Relaxed structures: Mg2Sn

In Mg2Sn, every Sn atom was replaced by Si or Ge. Each began in the structure of Mg2Sn, and the atoms and the lattice relaxed within its symmetry.

Mg2Sn (Fm-3m), relaxed in PBE+D3 (GPAW):
{"group": "Fm-3m", "cell": {"a": 6.731}, "sites": [["Mg", "8c", 0.25, 0.25, 0.25], ["Sn", "4a", 0, 0, 0]]}

Mg2Si (Fm-3m), relaxed in PBE+D3 (GPAW):
{"group": "Fm-3m", "cell": {"a": 6.283}, "sites": [["Mg", "8c", 0.25, 0.25, 0.25], ["Si", "4a", 0, 0, 0]]}

Mg2Ge (Fm-3m), relaxed in PBE+D3 (GPAW):
{"group": "Fm-3m", "cell": {"a": 6.34}, "sites": [["Ge", "4a", 0, 0, 0], ["Mg", "8c", 0.25, 0.25, 0.25]]}

Mg2Ge (Fm-3m), held on the lattice of Mg2Sn, relaxed in r2SCAN (VASP):
{"group": "Fm-3m", "cell": {"a": 6.749}, "sites": [["Ge", "4a", 0, 0, 0], ["Mg", "8c", 0.25, 0.25, 0.25]]}

Mg2Ge (Fm-3m), held on the lattice of Mg2Sn, relaxed in PBE+D3 (GPAW):
{"group": "Fm-3m", "cell": {"a": 6.731}, "sites": [["Ge", "4a", 0, 0, 0], ["Mg", "8c", 0.25, 0.25, 0.25]]}

Mg2Ge (Fm-3m), held on the lattice of Mg2Sn, relaxed in LDA (SIESTA):
{"group": "Fm-3m", "cell": {"a": 6.69}, "sites": [["Ge", "4a", 0, 0, 0], ["Mg", "8c", 0.25, 0.25, 0.25]]}
